Crystal record: Tl2MoO2S2 (C2/c)

This crystal was modelled from K2MoO2S2 (C2/c) by replacing K by Tl.

Method
Our DFT code relaxed the cell in HSE06, with our DFT code's soft PAW datasets, plane waves to 420 eV, Gaussian smearing of 0.02 eV, and energies, forces and stresses corrected to twice the k-points along each axis by r2SCAN's change. That geometry also served for MS0 (VASP). A copy was also relaxed with r2SCAN (our DFT code).

Computing times, on virtual CPUs of a shared Intel Xeon server
Method | k-points | One run
HSE06 (our DFT code) | 3×3×2 | 2.4 min on 2 CPUs
r2SCAN (our DFT code) | 5×5×3 | 3.6 min on 1 CPU
MS0 (VASP) | 5×5×3 | not given
r2SCAN (our DFT code, second run) | 5×5×3 | 1.8 min on 6 CPUs
HSE12s (our DFT code) | 3×3×2 | 2.5 min on 2 CPUs
One run is the wall time to compute the 14-atom cell from scratch, at fixed geometry with those k-points, plus any analysis of its bands, orbitals and charges, which differs between methods. Semilocal runs correct the energies, forces and stresses of HSE06 (our DFT code) and HSE12s (our DFT code) for a coarse k-mesh, and a single run's time leaves them out.

Spin-orbit coupling is left out of the properties listed below, though the crystal holds Tl. The formation energy's elemental references include the S8 molecule. MS0 is the first meta-GGA “made simple”. MS0 typically makes a semiconductor's gap 0.6 eV too narrow. The HSE06 k-mesh is coarse, which can put its gap about 0.05 eV off.

Structure
The crystal is monoclinic (C2/c). Its primitive cell in fractional coordinates:
a, b, c = 6.692, 6.692, 10.648 Å; α, β, γ = 117.61°, 117.61°, 68.08°
O 0.727 0.5816 0.83
O 0.273 0.4184 0.17
O 0.4184 0.273 0.67
O 0.5816 0.727 0.33
S 0.7473 0.2862 0.4287
S 0.2527 0.7138 0.5713
S 0.7138 0.2527 0.0713
S 0.2862 0.7473 0.9287
Tl 0.1905 0.2531 0.8459
Tl 0.8095 0.7469 0.1541
Tl 0.7469 0.8095 0.6541
Tl 0.2531 0.1905 0.3459
Mo 0.4415 0.5585 0.75
Mo 0.5585 0.4415 0.25

Properties
Band gap (eV): HSE06 gives 3.02, r2SCAN gives 2.27, MS0 gives 2.50
Formation energy (eV/atom): HSE06 gives −1.027, r2SCAN gives −1.154
Volume per atom (Å³): HSE06 gives 26.19, r2SCAN gives 24.21
Harmonic-mean electron mass (m_e): r2SCAN gives 1.661
Harmonic-mean hole mass (m_e): r2SCAN gives 1.02

The machine-learned potential SevenNet-l3i5 has no result, as it relaxes the crystal to another structure.

Stability
At 0 K, HSE06 finds no imaginary vibration at the zone centre.